Computed properties of Pb3SnSeTe3 (P4/mmm)

The starting structure is that of Pb3SnTe4 (P4/mmm), with 1/4 of the Te replaced by Se in one ordered arrangement.

We optimised the atoms and lattice with plane-wave PBE, keeping the symmetry. For comparison we relaxed it with the machine-learned potential SevenNet-0.

Computing times, on virtual CPUs of a shared Intel Xeon (Granite Rapids) server
Method | k-points | One run
PBE | 5×5×2 | 68 s on 1 CPU
r2SCAN | 5×5×2 | 59 s on 1 CPU
SevenNet-0 | n/a | under 1 s on 1 CPU
One run is the wall time to compute the 8-atom cell from scratch, at fixed geometry with those k-points, plus any analysis of its bands, orbitals and charges, which differs between methods.

data_Pb3SnSeTe3
_symmetry_space_group_name_H-M 'P4/mmm'
_symmetry_Int_Tables_number 123
_cell_length_a 4.558
_cell_length_b 4.558
_cell_length_c 12.907
_cell_angle_alpha 90
_cell_angle_beta 90
_cell_angle_gamma 90
loop_
_atom_site_label
_atom_site_fract_x
_atom_site_fract_y
_atom_site_fract_z
Se1 0.5 0.5 0.5
Sn1 0 0 0
Te1 0 0 0.2475
Te2 0.5 0.5 0
Pb1 0.5 0.5 0.2574
Pb2 0 0 0.5

Sn has 6 Te at 3.19 to 3.22 Å.

The polar vibrations of monochalcogenides of Ge, Sn or Pb are sensitive to the pseudopotential, the basis and, with a narrow gap or none, the k-mesh. Under one functional, two programs can differ on them by tens of cm⁻¹, and even on whether the cell is stable, so a difference between methods needn't come from the functional. At 0 K, PBE finds it unstable, with imaginary vibration at the zone centre (down to 46i cm⁻¹).

Formation energy (eV/atom): PBE gives −0.404, SevenNet-0 gives −0.434
Volume per atom (Å³): PBE gives 33.52, SevenNet-0 gives 33.54
Bulk modulus (GPa): PBE gives 40, SevenNet-0 gives 40
Highest TO phonon at Γ (cm⁻¹): PBE gives 112, SevenNet-0 gives 112

It has no band gap in PBE.